Computed properties of EuAu (Cmcm)

EuAu was derived from EuPd (Cmcm) by replacing Pd by Au.

Structure relaxed by PBEsol in the program VASP. Also run on that structure: r2SCAN (VASP) and optPBE-vdW (VASP). Relaxed separately: the machine-learned potential PET-OMat-S.

Computing times, on virtual CPUs of a shared Intel Xeon server
Method | k-points | One run
PBEsol (VASP) | 10×10×8 | 4.6 min on 16 CPUs
optPBE-vdW (VASP) | 10×10×8 | 14 min on 4 CPUs
r2SCAN (VASP) | 10×10×8 | 15 min on 16 CPUs
PET-OMat-S | n/a | under 1 s on 1 CPU
One run is the wall time to compute the 4-atom cell from scratch, at fixed geometry with those k-points, plus any analysis of its bands, orbitals and charges, which differs between methods.

PBEsol: Without U the 4f levels lie too near the Fermi level. r2SCAN: Without U the 4f levels lie too near the Fermi level. optPBE-vdW: Without U the 4f levels lie too near the Fermi level. The Fermi velocity is from interpolated bands, which at times puts it 10 to 20% too low. optPBE-vdW is a nonlocal van der Waals functional whose exchange was fitted to molecular dimers. The density of states is a broadened average over interpolated bands, and can be 20% or more from the value at the Fermi level itself. Bulk EuAu was computed with parallel spins. At its relaxed geometry under PBEsol, one antiparallel start ends about 20 meV per magnetic atom higher, and no other order was tried. A review of the runs doubts the density of states, as the average over energy may be far from the value at the Fermi level itself, and can even change the other way.

data_EuAu
_symmetry_space_group_name_H-M 'Cmcm'
_symmetry_Int_Tables_number 63
_cell_length_a 4.02
_cell_length_b 11.097
_cell_length_c 4.597
_cell_angle_alpha 90
_cell_angle_beta 90
_cell_angle_gamma 90
loop_
_atom_site_label
_atom_site_fract_x
_atom_site_fract_y
_atom_site_fract_z
Au1 0 0.5813 0.25
Eu1 0 0.1392 0.75

Formation energy (eV/atom): PBEsol gives −0.810, PET-OMat-S gives −0.849
Spin moment per atom (μB): PBEsol gives 3.56, r2SCAN gives 3.64, optPBE-vdW gives 3.57
Volume per atom (Å³): PBEsol gives 25.64, PET-OMat-S gives 27.89
Bulk modulus (GPa): PET-OMat-S gives 44
Density of states at E_F (states/eV per atom): PBEsol gives 2.33, r2SCAN gives 1.18, optPBE-vdW gives 1.83
Mean Fermi velocity (10⁵ m/s): PBEsol gives 1.4, r2SCAN gives 2.6, optPBE-vdW gives 1.8

It has no band gap in PBEsol, and the states at the Fermi level are mainly Eu f.

At 0 K, PET-OMat-S finds no imaginary vibration in a supercell of 32 atoms.